Computed properties of Sr7CaZr8O24 (Pm-3m)

Sr7CaZr8O24 was modelled from Sr7CaTi8O24 (Pm-3m) by replacing Ti by Zr.

Method
VASP relaxed the cell in PBE, with PBE PAW potentials (O, Ca_sv, Sr_sv, Zr_sv), a 520 eV cutoff, Gaussian smearing of 0.02 eV. A copy was also relaxed with the machine-learned potential MACE-MPA-0.

Computing times, on virtual CPUs of a shared server
Method | k-points | One run
PBE (VASP) | 3×3×3 | 4.6 min on 6 CPUs
MACE-MPA-0 | n/a | 1.2 s on 1 CPU
One run is the wall time to compute the 40-atom cell from scratch, at fixed geometry with those k-points, plus any analysis of its bands, orbitals and charges, which differs between methods.

A machine-learned potential finds that this structure, once disturbed, distorts and gains at least 60 meV per atom.

Properties
Property | Method and value
Band gap (eV) | PBE gives 3.31
Formation energy (eV/atom) | PBE gives −3.258, MACE-MPA-0 gives −3.335
Volume per atom (Å³) | PBE gives 14.51, MACE-MPA-0 gives 14.73
Harmonic-mean electron mass (m_e) | PBE gives 0.511

In PBE the gap is direct; the valence edge is mainly O p; the conduction edge is mainly Zr d.

Stability
At 0 K, MACE-MPA-0 finds it unstable, with imaginary vibration at the zone centre (down to 186i cm⁻¹).

Structure
data_Sr7CaZr8O24
_symmetry_space_group_name_H-M 'Pm-3m'
_symmetry_Int_Tables_number 221
_cell_length_a 8.341
_cell_length_b 8.341
_cell_length_c 8.341
_cell_angle_alpha 90
_cell_angle_beta 90
_cell_angle_gamma 90
loop_
_atom_site_label
_atom_site_fract_x
_atom_site_fract_y
_atom_site_fract_z
O1 0.2513 0.2513 0.5
O2 0 0.2506 0.2506
Ca1 0.5 0.5 0.5
Zr1 0.2505 0.2505 0.2505
Sr1 0 0.5 0.5
Sr2 0 0 0.5
Sr3 0 0 0

Zr has 6 O at 2.08 to 2.09 Å.